Relaxed structures: Al7P6As

One point defect at a time was put into Al7P6As: As-on-Al antisite (site 4 of 7); P vacancy (site 3 of 6); P vacancy (site 5 of 6). The perfect cell has 56 atoms. Its lattice was held, and the atoms relaxed.

A neutral As-on-Al antisite (site 4 of 7) in Al7P6As (R3m), 56-atom cell, spin-polarized, relaxed in r2SCAN:
{"group": "R3m", "cell": {"a": 7.787, "c": 66.768}, "sites": [["Al", "3a", 0, 0, 0.001], ["Al", "3a", 0, 0, 0.1428], ["Al", "3a", 0, 0, 0.2852], ["Al", "3a", 0, 0, 0.4282], ["Al", "3a", 0, 0, 0.5708], ["Al", "3a", 0, 0, 0.7151], ["Al", "9b", 0.0002, 0.5001, 0.2847], ["Al", "9b", 0.0006, 0.5003, 0.7149], ["Al", "9b", 0.0017, 0.5008, 0.857], ["Al", "9b", 0.0021, 0.5011, 0.1423], ["Al", "9b", 0.1668, 0.3337, 0.7621], ["Al", "9b", 0.167, 0.334, 0.3346], ["Al", "9b", 0.1679, 0.3358, 0.9045], ["As", "3a", 0, 0, 0.3217], ["As", "3a", 0, 0, 0.8567], ["As", "9b", 0.0004, 0.5002, 0.3213], ["P", "3a", 0, 0, 0.0364], ["P", "3a", 0, 0, 0.1784], ["P", "3a", 0, 0, 0.4636], ["P", "3a", 0, 0, 0.6063], ["P", "3a", 0, 0, 0.7506], ["P", "3a", 0, 0, 0.8944], ["P", "9b", 0.0003, 0.5001, 0.8925], ["P", "9b", 0.0009, 0.5005, 0.7503], ["P", "9b", 0.0161, 0.508, 0.1777], ["P", "9b", 0.1668, 0.3335, 0.7977], ["P", "9b", 0.1669, 0.3337, 0.37], ["P", "9b", 0.1674, 0.3348, 0.94]]}

A neutral As-on-Al antisite (site 4 of 7) in Al7P6As (R3m), 56-atom cell, spin-polarized, relaxed in PBEsol:
{"group": "R3m", "cell": {"a": 7.777, "c": 66.675}, "sites": [["Al", "3a", 0, 0, 0.0011], ["Al", "3a", 0, 0, 0.1428], ["Al", "3a", 0, 0, 0.2848], ["Al", "3a", 0, 0, 0.4284], ["Al", "3a", 0, 0, 0.5708], ["Al", "3a", 0, 0, 0.7151], ["Al", "9b", 0.0002, 0.5001, 0.2846], ["Al", "9b", 0.0005, 0.5003, 0.715], ["Al", "9b", 0.0018, 0.5009, 0.1425], ["Al", "9b", 0.0028, 0.5014, 0.8571], ["Al", "9b", 0.1667, 0.3335, 0.7622], ["Al", "9b", 0.1668, 0.3336, 0.3346], ["Al", "9b", 0.1677, 0.3355, 0.9042], ["As", "3a", 0, 0, 0.3214], ["As", "3a", 0, 0, 0.8563], ["As", "9b", 0.0003, 0.5001, 0.3213], ["P", "3a", 0, 0, 0.0366], ["P", "3a", 0, 0, 0.1784], ["P", "3a", 0, 0, 0.4638], ["P", "3a", 0, 0, 0.6063], ["P", "3a", 0, 0, 0.7507], ["P", "3a", 0, 0, 0.8933], ["P", "9b", 0.0009, 0.5004, 0.7505], ["P", "9b", 0.0159, 0.5079, 0.178], ["P", "9b", 0.1667, 0.3333, 0.7979], ["P", "9b", 0.1667, 0.3334, 0.2258], ["P", "9b", 0.1667, 0.3335, 0.9397], ["P", "9b", 0.1668, 0.3335, 0.3701]]}

A neutral P vacancy (site 3 of 6) in Al7P6As (R3m), 56-atom cell, spin-polarized, relaxed in r2SCAN:
{"group": "R3m", "cell": {"a": 7.787, "c": 66.768}, "sites": [["Al", "3a", 0, 0, 0.0009], ["Al", "3a", 0, 0, 0.1487], ["Al", "3a", 0, 0, 0.2846], ["Al", "3a", 0, 0, 0.4292], ["Al", "3a", 0, 0, 0.5689], ["Al", "3a", 0, 0, 0.7161], ["Al", "3a", 0, 0, 0.8566], ["Al", "9b", 0.0007, 0.5004, 0.7153], ["Al", "9b", 0.0013, 0.5006, 0.2841], ["Al", "9b", 0.0056, 0.5028, 0.8551], ["Al", "9b", 0.1671, 0.3343, 0.9035], ["Al", "9b", 0.1672, 0.3344, 0.3346], ["Al", "9b", 0.1677, 0.3353, 0.476], ["Al", "9b", 0.1688, 0.3377, 0.7634], ["As", "3a", 0, 0, 0.3215], ["As", "9b", 0.0008, 0.5004, 0.321], ["P", "3a", 0, 0, 0.0365], ["P", "3a", 0, 0, 0.4647], ["P", "3a", 0, 0, 0.605], ["P", "3a", 0, 0, 0.7521], ["P", "3a", 0, 0, 0.8921], ["P", "9b", 0.0007, 0.5004, 0.7509], ["P", "9b", 0.0044, 0.5022, 0.8909], ["P", "9b", 0.1671, 0.3342, 0.9391], ["P", "9b", 0.1673, 0.3346, 0.3703], ["P", "9b", 0.1674, 0.3348, 0.5114], ["P", "9b", 0.1713, 0.3426, 0.7992]]}

A neutral P vacancy (site 3 of 6) in Al7P6As (R3m), 56-atom cell, spin-polarized, relaxed in PBEsol:
{"group": "R3m", "cell": {"a": 7.777, "c": 66.675}, "sites": [["Al", "3a", 0, 0, 0.0008], ["Al", "3a", 0, 0, 0.1495], ["Al", "3a", 0, 0, 0.2846], ["Al", "3a", 0, 0, 0.4293], ["Al", "3a", 0, 0, 0.5685], ["Al", "3a", 0, 0, 0.7164], ["Al", "3a", 0, 0, 0.8565], ["Al", "9b", 0.0009, 0.5004, 0.7153], ["Al", "9b", 0.0017, 0.5009, 0.2839], ["Al", "9b", 0.0095, 0.5048, 0.8548], ["Al", "9b", 0.1673, 0.3345, 0.9034], ["Al", "9b", 0.1674, 0.3348, 0.3347], ["Al", "9b", 0.1679, 0.3358, 0.476], ["Al", "9b", 0.1693, 0.3385, 0.7636], ["As", "3a", 0, 0, 0.3215], ["As", "9b", 0.0012, 0.5006, 0.3209], ["P", "3a", 0, 0, 0.0365], ["P", "3a", 0, 0, 0.4647], ["P", "3a", 0, 0, 0.6046], ["P", "3a", 0, 0, 0.7525], ["P", "3a", 0, 0, 0.892], ["P", "9b", 0.0009, 0.5004, 0.751], ["P", "9b", 0.0052, 0.5026, 0.8906], ["P", "9b", 0.1672, 0.3344, 0.5114], ["P", "9b", 0.1672, 0.3345, 0.9391], ["P", "9b", 0.1676, 0.3351, 0.3705], ["P", "9b", 0.1725, 0.3449, 0.7995]]}

A neutral P vacancy (site 5 of 6) in Al7P6As (R3m), 56-atom cell, spin-polarized, relaxed in r2SCAN:
{"group": "R3m", "cell": {"a": 7.787, "c": 66.768}, "sites": [["Al", "3a", 0, 0, 0.0013], ["Al", "3a", 0, 0, 0.1411], ["Al", "3a", 0, 0, 0.2857], ["Al", "3a", 0, 0, 0.4287], ["Al", "3a", 0, 0, 0.5704], ["Al", "3a", 0, 0, 0.721], ["Al", "3a", 0, 0, 0.8567], ["Al", "9b", 0.0007, 0.5003, 0.2848], ["Al", "9b", 0.0012, 0.5006, 0.8563], ["Al", "9b", 0.0055, 0.5027, 0.4273], ["Al", "9b", 0.1671, 0.3343, 0.4756], ["Al", "9b", 0.1672, 0.3343, 0.9042], ["Al", "9b", 0.1676, 0.3353, 0.0482], ["Al", "9b", 0.1692, 0.3383, 0.3356], ["As", "3a", 0, 0, 0.323], ["As", "9b", 0.0008, 0.5004, 0.3216], ["P", "3a", 0, 0, 0.0368], ["P", "3a", 0, 0, 0.1772], ["P", "3a", 0, 0, 0.4642], ["P", "3a", 0, 0, 0.6061], ["P", "3a", 0, 0, 0.8924], ["P", "9b", 0.0008, 0.5004, 0.892], ["P", "9b", 0.0043, 0.5022, 0.4631], ["P", "9b", 0.1671, 0.3342, 0.5113], ["P", "9b", 0.1674, 0.3347, 0.9399], ["P", "9b", 0.1674, 0.3348, 0.0835], ["P", "9b", 0.1715, 0.3429, 0.3714]]}

A neutral P vacancy (site 5 of 6) in Al7P6As (R3m), 56-atom cell, spin-polarized, relaxed in PBEsol:
{"group": "R3m", "cell": {"a": 7.777, "c": 66.675}, "sites": [["Al", "3a", 0, 0, 0.0014], ["Al", "3a", 0, 0, 0.1407], ["Al", "3a", 0, 0, 0.286], ["Al", "3a", 0, 0, 0.4287], ["Al", "3a", 0, 0, 0.5703], ["Al", "3a", 0, 0, 0.7219], ["Al", "3a", 0, 0, 0.8568], ["Al", "9b", 0.0008, 0.5004, 0.2848], ["Al", "9b", 0.0017, 0.5009, 0.8561], ["Al", "9b", 0.0094, 0.5047, 0.427], ["Al", "9b", 0.1672, 0.3345, 0.4756], ["Al", "9b", 0.1673, 0.3346, 0.9042], ["Al", "9b", 0.1679, 0.3358, 0.0482], ["Al", "9b", 0.1697, 0.3395, 0.3359], ["As", "3a", 0, 0, 0.3234], ["As", "9b", 0.001, 0.5005, 0.3216], ["P", "3a", 0, 0, 0.0369], ["P", "3a", 0, 0, 0.1768], ["P", "3a", 0, 0, 0.4642], ["P", "3a", 0, 0, 0.606], ["P", "3a", 0, 0, 0.8925], ["P", "9b", 0.0011, 0.5005, 0.8919], ["P", "9b", 0.0051, 0.5026, 0.4629], ["P", "9b", 0.1672, 0.3344, 0.0835], ["P", "9b", 0.1672, 0.3344, 0.5112], ["P", "9b", 0.1676, 0.3353, 0.9399], ["P", "9b", 0.1727, 0.3454, 0.3717]]}
